Relaxed structures: VTe2

Biaxial strain was applied to VTe2 in the (0001) plane. Positive strain is tensile. The atoms and the rest of the lattice relaxed, so that the only stress is the imposed one.

VTe2 (P-3m1), -1.5% biaxial strain in the (0001) plane, spin-polarized, relaxed in r2SCAN+D3(BJ) (our DFT code):
{"group": "P-3m1", "cell": {"a": 3.642, "c": 6.659}, "sites": [["Te", "2d", "1/3", "2/3", 0.255], ["V", "1a", 0, 0, 0]]}

VTe2 (P-3m1), -1.5% biaxial strain in the (0001) plane, spin-polarized, relaxed in rVV10 (our DFT code):
{"group": "P-3m1", "cell": {"a": 3.696, "c": 6.661}, "sites": [["Te", "2d", "1/3", "2/3", 0.2564], ["V", "1a", 0, 0, 0]]}

VTe2 (P-3m1), -1.5% biaxial strain in the (0001) plane, spin-polarized, relaxed in HSE06+D3(BJ) (our DFT code):
{"group": "P-3m1", "cell": {"a": 3.568, "c": 6.4}, "sites": [["Te", "2d", "1/3", "2/3", 0.2679], ["V", "1a", 0, 0, 0]]}

VTe2 (P-3m1), -1.5% biaxial strain in the (0001) plane, spin-polarized, relaxed in LDA (CP2K) (doubtful):
{"group": "P-3m1", "cell": {"a": 3.518, "c": 6.615}, "sites": [["Te", "2d", "1/3", "2/3", 0.2572], ["V", "1a", 0, 0, 0]]}

VTe2 (P-3m1), -3% biaxial strain in the (0001) plane, spin-polarized, relaxed in r2SCAN+D3(BJ) (our DFT code):
{"group": "P-3m1", "cell": {"a": 3.587, "c": 6.869}, "sites": [["Te", "2d", "1/3", "2/3", 0.252], ["V", "1a", 0, 0, 0]]}

VTe2 (P-3m1), -3% biaxial strain in the (0001) plane, spin-polarized, relaxed in rVV10 (our DFT code):
{"group": "P-3m1", "cell": {"a": 3.639, "c": 6.841}, "sites": [["Te", "2d", "1/3", "2/3", 0.254], ["V", "1a", 0, 0, 0]]}

VTe2 (P-3m1), -3% biaxial strain in the (0001) plane, spin-polarized, relaxed in HSE06+D3(BJ) (our DFT code):
{"group": "P-3m1", "cell": {"a": 3.513, "c": 6.517}, "sites": [["Te", "2d", "1/3", "2/3", 0.2677], ["V", "1a", 0, 0, 0]]}

VTe2 (P-3m1), -3% biaxial strain in the (0001) plane, spin-polarized, relaxed in LDA (CP2K) (doubtful):
{"group": "P-3m1", "cell": {"a": 3.464, "c": 6.805}, "sites": [["Te", "2d", "1/3", "2/3", 0.2539], ["V", "1a", 0, 0, 0]]}

VTe2 (P-3m1), -4.5% biaxial strain in the (0001) plane, spin-polarized, relaxed in r2SCAN+D3(BJ) (our DFT code):
{"group": "P-3m1", "cell": {"a": 3.531, "c": 6.984}, "sites": [["Te", "2d", "1/3", "2/3", 0.2516], ["V", "1a", 0, 0, 0]]}

VTe2 (P-3m1), -4.5% biaxial strain in the (0001) plane, spin-polarized, relaxed in rVV10 (our DFT code):
{"group": "P-3m1", "cell": {"a": 3.583, "c": 6.957}, "sites": [["Te", "2d", "1/3", "2/3", 0.2531], ["V", "1a", 0, 0, 0]]}

VTe2 (P-3m1), -4.5% biaxial strain in the (0001) plane, spin-polarized, relaxed in HSE06+D3(BJ) (our DFT code):
{"group": "P-3m1", "cell": {"a": 3.459, "c": 6.711}, "sites": [["Te", "2d", "1/3", "2/3", 0.2654], ["V", "1a", 0, 0, 0]]}

VTe2 (P-3m1), -4.5% biaxial strain in the (0001) plane, spin-polarized, relaxed in LDA (CP2K):
{"group": "P-3m1", "cell": {"a": 3.411, "c": 6.971}, "sites": [["Te", "2d", "1/3", "2/3", 0.2514], ["V", "1a", 0, 0, 0]]}

VTe2 (P-3m1), -4.5% biaxial strain in the (0001) plane, other dimensions held, spin-polarized, relaxed in r2SCAN+D3(BJ) (our DFT code):
{"group": "P-3m1", "cell": {"a": 3.531, "c": 6.49}, "sites": [["Te", "2d", "1/3", "2/3", 0.2649], ["V", "1a", 0, 0, 0]]}

VTe2 (P-3m1), -4.5% biaxial strain in the (0001) plane, other dimensions held, spin-polarized, relaxed in rVV10 (our DFT code):
{"group": "P-3m1", "cell": {"a": 3.583, "c": 6.542}, "sites": [["Te", "2d", "1/3", "2/3", 0.2647], ["V", "1a", 0, 0, 0]]}

VTe2 (P-3m1), -4.5% biaxial strain in the (0001) plane, other dimensions held, spin-polarized, relaxed in HSE06+D3(BJ) (our DFT code):
{"group": "P-3m1", "cell": {"a": 3.459, "c": 6.296}, "sites": [["Te", "2d", "1/3", "2/3", 0.275], ["V", "1a", 0, 0, 0]]}

VTe2 (P-3m1), -4.5% biaxial strain in the (0001) plane, other dimensions held, spin-polarized, relaxed in LDA (CP2K) (doubtful):
{"group": "P-3m1", "cell": {"a": 3.411, "c": 6.45}, "sites": [["Te", "2d", "1/3", "2/3", 0.2667], ["V", "1a", 0, 0, 0]]}
